Relaxed structures: WHf2SiO8

In WHf2SiO8 at 8 GPa, every W atom was replaced by Zr or Pb. Each began in the structure of WHf2SiO8, and the atoms and the lattice relaxed at 8 GPa within its symmetry.

ZrHf2SiO8 (P3m1), at 8 GPa, relaxed in PBEsol (VASP):
{"group": "P3m1", "cell": {"a": 5.822, "c": 9.961}, "sites": [["Hf", "1c", "2/3", "1/3", 0.5792], ["Hf", "1c", "2/3", "1/3", 0.9589], ["O", "1b", "1/3", "2/3", 0.2176], ["O", "1c", "2/3", "1/3", 0.7708], ["O", "3d", 0.0316, 0.5158, 0.0065], ["O", "3d", 0.5004, 0.0008, 0.4956], ["Si", "1b", "1/3", "2/3", 0.0572], ["Zr", "1b", "1/3", "2/3", 0.4103]]}

PbHf2SiO8 (P3m1), at 8 GPa, relaxed in PBEsol (VASP):
{"group": "P3m1", "cell": {"a": 5.821, "c": 10.08}, "sites": [["Hf", "1c", "2/3", "1/3", 0.5808], ["Hf", "1c", "2/3", "1/3", 0.956], ["O", "1b", "1/3", "2/3", 0.2116], ["O", "1c", "2/3", "1/3", 0.7711], ["O", "3d", 0.0002, 0.5001, 0.5027], ["O", "3d", 0.0311, 0.5156, 0.0052], ["Pb", "1b", "1/3", "2/3", 0.4035], ["Si", "1b", "1/3", "2/3", 0.0532]]}
